Magnetic moments of Lu2Mn3Sb3O14 (C2/m)

The starting structure is Materials Project mp-1222433. With the Lu_3 pseudopotential, Lu's bonds to O and F come out up to about 1% shorter than in all-electron runs with the same functional, and volumes up to 4% smaller.

VASP relaxed the atoms and the lattice in PBE+U, with PBE PAW potentials (O, Mn_pv, Sb, Lu_3), a 520 eV cutoff, Gaussian smearing of 0.05 eV, U = 3.9 eV on Mn d and 4×4×4 k-points along the computed cell's own vectors. r2SCAN was run once at that geometry, with no U, from the same starting spins. The spins are collinear and spin–orbit coupling is left out, so no moment has an orbital part. An atom's moment is the part within a sphere round it, so the atoms' moments needn't add up to the cell's. In a test, such moments on V to Ni lay typically 0.2 to 0.4 μB from measured ordered moments. In a test, a search of spin orders like the one below ended with antiparallel spins for three in four known antiferromagnets, and with parallel ones for seven in eight ferromagnets.

Computing times, on virtual CPUs of a shared server
Method | k-points | Work | Runs | Total CPU time
PBE+U (VASP) | 4×4×4 | 1 cell of 22 atoms, relaxed | 4 | 2.3 h
r2SCAN (VASP) | 4×4×4 | 1 cell of 22 atoms, fixed geometry | 1 | 58 min
A total includes any relaxation, mostly from another method's geometry, and further runs for band edges, spin states, other properties or references, whose cells and meshes can differ.

The PBE+U formation energy is against the pure elements, each relaxed by the same method but with no U on Mn. It includes the fitted corrections of Wang et al. (2021) that the Materials Project uses: −0.687 eV for each O and −1.668 eV for each Mn. In a test on known compounds, such values lay typically 0.05 eV per atom from measured enthalpies, and over 0.18 in one case of ten. It doesn't show whether the crystal is stable against other compounds.

The crystal is monoclinic (C2/m). Its 22-atom cell in POSCAR format:
Lu2Mn3Sb3O14
1.0
6.2303 -3.6536 0.0023
6.2303 3.6536 0.0023
-4.0855 0 5.9181
O Mn Sb Lu
14 3 3 2
Direct
0.1234 0.1234 0.8755
0.8766 0.8766 0.1245
0.4233 0.4233 0.1776
0.8316 0.8316 0.5976
0.845 0.4011 0.575
0.4125 0.8305 0.1662
0.8305 0.4125 0.1662
0.4011 0.845 0.575
0.5767 0.5767 0.8224
0.1684 0.1684 0.4024
0.155 0.5989 0.425
0.5875 0.1695 0.8338
0.1695 0.5875 0.8338
0.5989 0.155 0.425
0.5 0 0
0 0.5 0
0.5 0.5 0.5
0.5 0.5 0
0 0.5 0.5
0.5 0 0.5
0 0 0
0 0 0.5

Spin moments in μB, in the same order of atoms:
PBE+U: 0.02 0.02 −0.02 0.00 0.02 0.01 0.01 0.02 −0.02 0.00 0.02 0.01 0.01 0.02 4.67 4.67 3.88 0.01 0.01 0.01 0.01 0.02
r2SCAN: 0.05 0.05 0.00 0.01 0.04 0.02 0.02 0.04 0.00 0.01 0.04 0.02 0.02 0.04 4.61 4.61 3.75 0.01 0.01 0.01 0.01 0.02

Property | Method and value
Net spin moment of the 22-atom cell | PBE+U gives 14.00 μB, r2SCAN gives 14.00 μB
Formation energy | PBE+U gives −2.457 eV/atom
Volume | PBE+U gives 12.25 Å³ per atom

In PBE+U the state given has parallel spins, and a gap at the computed k-points. Its spins started with sizes of 5 μB on Mn. The crystal was first relaxed from a start with parallel spins, and two other patterns of signs were then tried at that geometry. The first state is the one given. The nearest other had antiparallel spins that don't cancel, with a net moment of 4.00 μB for this cell, and lay within 1 meV per atom of Mn of it, above or below. So small a difference leaves the true order open. The relaxation kept the symmetry of the atoms and their starting spins. Any distortions of under 0.02 Å were then averaged out.